As3InS3Se3 (R3m)

As3InS3Se3 was derived from Bi3InS3Se3 (R3m; itself made from Bi3InSe6 by substitution) by replacing Bi by As.

Method
We optimised the atoms and lattice with plane-wave PBE+D3(BJ) in VASP, keeping the symmetry. For comparison we relaxed it with the machine-learned potential PET-OMAD-S+D3(BJ).

Computing times, on virtual CPUs of a shared server
Method | k-points | One run
PBE+D3(BJ) (VASP) | 7×7×7 | 5 min on 1 CPU
PET-OMAD-S+D3(BJ) | n/a | under 1 s on 1 CPU
One run is the wall time to compute the 10-atom cell from scratch, at fixed geometry with those k-points, plus any analysis of its bands, orbitals and charges, which differs between methods.

A machine-learned potential finds that this structure, once disturbed, distorts and gains at least 13 meV per atom. The formation energy's elemental references include the S8 molecule.

Structure
The crystal is trigonal (R3m). Its primitive cell in POSCAR format:
As3InS3Se3
1.0
1.8699 -3.2456 -0.0044
3.7457 -0.0034 -0.0044
-1.8509 1.0708 17.8114
S Se In As
3 3 1 3
Direct
0.3901 0.3901 0.1702
0.6085 0.6085 0.8254
0.5014 0.5014 0.5042
0.8928 0.8928 0.6783
0.108 0.108 0.3241
0.999 0.999 0.9971
0.8024 0.8024 0.4071
0.2999 0.2999 0.8998
0.6991 0.6991 0.0972
0.1989 0.1989 0.5966

In has 3 S at 2.77 and 3 Se at 2.62 Å; As has 3 S at 2.52 to 2.72 and 3 Se at 2.61 to 2.80 Å.

Properties
Method | Band gap (eV) | Formation energy (eV/atom) | Volume per atom (Å³) | Bulk modulus (GPa)
PBE+D3(BJ) | 0.21 | −0.233 | 21.64 | n/a
PET-OMAD-S+D3(BJ) | n/a | −0.262 | 20.46 | 51

The PBE+D3(BJ) gap is so narrow that the bands may be crossed or inverted.

Stability
At 0 K, PET-OMAD-S+D3(BJ) finds it unstable, with imaginary vibration in a supercell of 40 atoms (down to 32i cm⁻¹).